Relaxed structures: CeCuAl3

In CeCuAl3, a fraction x of the Ce atoms was replaced by La. Every composition used one cell of 10 atoms with 2 of these sites, and the atoms and the lattice relaxed.

CeCuAl3 (Fmm2), spin-polarized, relaxed in PBEsol (our DFT code):
{"group": "Fmm2", "cell": {"a": 5.942, "b": 5.944, "c": 10.404}, "sites": [["Al", "4a", 0, 0, 0.5902], ["Al", "8b", 0.25, 0.25, 0.2499], ["Ce", "4a", 0, 0, 0.0003], ["Cu", "4a", 0, 0, 0.3654]]}

CeCuAl3 (Fmm2), spin-polarized, relaxed in MS-PBEl (VASP):
{"group": "Fmm2", "cell": {"a": 5.974, "b": 5.982, "c": 10.535}, "sites": [["Al", "4a", 0, 0, 0.4096], ["Al", "8b", 0.25, 0.25, 0.2505], ["Ce", "4a", 0, 0, 0.9999], ["Cu", "4a", 0, 0, 0.6338]]}

LaCuAl3 (Fmm2), relaxed in PBEsol (our DFT code):
{"group": "Fmm2", "cell": {"a": 6.015, "b": 6.038, "c": 10.566}, "sites": [["Al", "4a", 0, 0, 0.4082], ["Al", "8b", 0.25, 0.25, 0.2501], ["Cu", "4a", 0, 0, 0.6352], ["La", "4a", 0, 0, 0.0006]]}

LaCuAl3 (Fmm2), relaxed in MS-PBEl (VASP):
{"group": "Fmm2", "cell": {"a": 6.056, "b": 6.081, "c": 10.655}, "sites": [["Al", "4a", 0, 0, 0.4077], ["Al", "8b", 0.25, 0.25, 0.2506], ["Cu", "4a", 0, 0, 0.6347], ["La", "4a", 0, 0, 0.0005]]}

LaCuAl3 (Fmm2), relaxed in HISS (our DFT code):
{"group": "Fmm2", "cell": {"a": 6.046, "b": 6.07, "c": 10.688}, "sites": [["Al", "4a", 0, 0, 0.4067], ["Al", "8b", 0.25, 0.25, 0.2512], ["Cu", "4a", 0, 0, 0.6348], ["La", "4a", 0, 0, 0.0004]]}
